Relaxed structures: Ba2Hf2ZrO8

In Ba2Hf2ZrO8, every Ba atom was replaced by Ca, Sr or Pb. Each began in the structure of Ba2Hf2ZrO8, and the atoms and the lattice relaxed within its symmetry.

Ba2Hf2ZrO8 (C2/m), relaxed in PBEsol (VASP):
{"group": "C2/m", "cell": {"a": 12.417, "b": 6.511, "c": 5.526, "beta": 110.35}, "sites": [["Ba", "4i", 0.2191, 0.5, 0.1664], ["Hf", "4h", 0, 0.2613, 0.5], ["O", "4i", 0.0911, 0, 0.4046], ["O", "4i", 0.1002, 0.5, 0.4682], ["O", "8j", 0.0964, 0.2166, 0.8836], ["Zr", "2a", 0, 0, 0]]}

Ca2Hf2ZrO8 (C2/m), relaxed in PBEsol (VASP):
{"group": "C2/m", "cell": {"a": 11.238, "b": 6.409, "c": 5.391, "beta": 111.0}, "sites": [["Ca", "4i", 0.2203, 0.5, 0.1524], ["Hf", "4h", 0, 0.2634, 0.5], ["O", "4i", 0.1015, 0, 0.4148], ["O", "4i", 0.1033, 0.5, 0.4318], ["O", "8j", 0.1107, 0.2204, 0.8944], ["Zr", "2a", 0, 0, 0]]}

Sr2Hf2ZrO8 (C2/m), relaxed in PBEsol (VASP):
{"group": "C2/m", "cell": {"a": 11.785, "b": 6.47, "c": 5.463, "beta": 110.72}, "sites": [["Hf", "4h", 0, 0.2625, 0.5], ["O", "4i", 0.0963, 0, 0.4092], ["O", "4i", 0.1024, 0.5, 0.4519], ["O", "8j", 0.1037, 0.2181, 0.8887], ["Sr", "4i", 0.2202, 0.5, 0.1598], ["Zr", "2a", 0, 0, 0]]}

Pb2Hf2ZrO8 (C2/m), relaxed in PBEsol (VASP):
{"group": "C2/m", "cell": {"a": 12.154, "b": 6.402, "c": 5.509, "beta": 110.16}, "sites": [["Hf", "4h", 0, 0.2589, 0.5], ["O", "4i", 0.0894, 0, 0.4018], ["O", "4i", 0.0993, 0.5, 0.448], ["O", "8j", 0.0973, 0.2282, 0.8902], ["Pb", "4i", 0.2062, 0.5, 0.1541], ["Zr", "2a", 0, 0, 0]]}

Sr2Hf2ZrO8 (C2/m), held on the lattice of Ba2Hf2ZrO8, relaxed in r2SCAN (VASP):
{"group": "C2/m", "cell": {"a": 12.548, "b": 6.533, "c": 5.556, "beta": 110.38}, "sites": [["Hf", "4h", 0, 0.2625, 0.5], ["O", "4i", 0.0905, 0, 0.4056], ["O", "4i", 0.096, 0.5, 0.4472], ["O", "8j", 0.0993, 0.2183, 0.8853], ["Sr", "4i", 0.2192, 0.5, 0.162], ["Zr", "2a", 0, 0, 0]]}

Sr2Hf2ZrO8 (C2/m), held on the lattice of Ba2Hf2ZrO8, relaxed in PBEsol (VASP):
{"group": "C2/m", "cell": {"a": 12.417, "b": 6.511, "c": 5.526, "beta": 110.35}, "sites": [["Hf", "4h", 0, 0.2623, 0.5], ["O", "4i", 0.0912, 0, 0.4058], ["O", "4i", 0.0967, 0.5, 0.4456], ["O", "8j", 0.1006, 0.2179, 0.8865], ["Sr", "4i", 0.2198, 0.5, 0.1609], ["Zr", "2a", 0, 0, 0]]}
